Monoclinic Hf2ZrS2Se2Te2 from first principles

Hf2ZrS2Se2Te2 was built from Hf3S2Se2Te2 (C2/m; itself made from HfSe2 by substitution) by replacing 33.3% of the Hf by Zr in an ordered pattern.

Method
Structure relaxed by r2SCAN+D3(BJ) in our DFT code. Relaxed separately: the hybrid HSE06+D3(BJ) (our DFT code) and rVV10 (our DFT code).

Computing times, on virtual CPUs of a shared AMD EPYC server
Method | k-points | One run
r2SCAN+D3(BJ) (our DFT code) | 9×9×4 | 88 s on 2 CPUs
r2SCAN+D3(BJ) (VASP) | 9×9×4 | not given
rVV10 (our DFT code) | 9×9×4 | 1.9 min on 1 CPU
SCAN+rVV10 (VASP) | 9×9×4 | not given
r2SCAN+D3(BJ)-ATM (our DFT code) | 9×9×4 | 55 s on 2 CPUs
HSE06+D3(BJ) (our DFT code) | 9×9×4 | 58 s on 12 CPUs
One run is the wall time to compute the 9-atom cell from scratch, at fixed geometry with those k-points, plus any analysis of its bands, orbitals and charges, which differs between methods.

The formation energy's elemental references include the S8 molecule. HSE06+D3(BJ) (our DFT code): In tests on layered crystals, this functional made a layer's own lattice about 1% too small, and put the layers about 3% too close. HSE06+D3(BJ) tends to make a metal's bands too wide and its moments too large, so a GGA is often nearer to measurement. The density of states is a broadened average over interpolated bands, and can be 20% or more from the value at the Fermi level itself.

Properties
Formation energy (eV/atom): r2SCAN+D3(BJ) gives −1.473, HSE06+D3(BJ) gives −1.455, rVV10 gives −1.245
Volume per atom (Å³): r2SCAN+D3(BJ) gives 26.84, HSE06+D3(BJ) gives 24.84, rVV10 gives 27.34
Bulk modulus (GPa): rVV10 gives 30
Density of states within 0.4 eV of E_F (states/eV per atom): r2SCAN+D3(BJ) gives 0.14, HSE06+D3(BJ) gives 0.12, rVV10 gives 0.21
Shear modulus (GPa): rVV10 gives 20

It has no band gap in r2SCAN+D3(BJ), and the states at the Fermi level are mainly Zr d, Hf d and Te p. It has none in HSE06+D3(BJ) either.

Stability
At 0 K, rVV10 finds no imaginary vibration at the zone centre. Its r2SCAN+D3(BJ) energy of mixing from Hf3S2Se2Te2 and Zr3S2Se2Te2 in the C2/m structure is −7 meV/atom.

Structure
data_Hf2ZrS2Se2Te2
_symmetry_space_group_name_H-M 'C2/m'
_symmetry_Int_Tables_number 12
_cell_length_a 14.958
_cell_length_b 3.762
_cell_length_c 8.971
_cell_angle_alpha 90
_cell_angle_beta 106.9
_cell_angle_gamma 90
loop_
_atom_site_label
_atom_site_fract_x
_atom_site_fract_y
_atom_site_fract_z
S1 0.2893 0 0.3643
Se1 0.0392 0 0.315
Te1 0.647 0 0.0114
Zr1 0 0 0
Hf1 0.3299 0 0.6557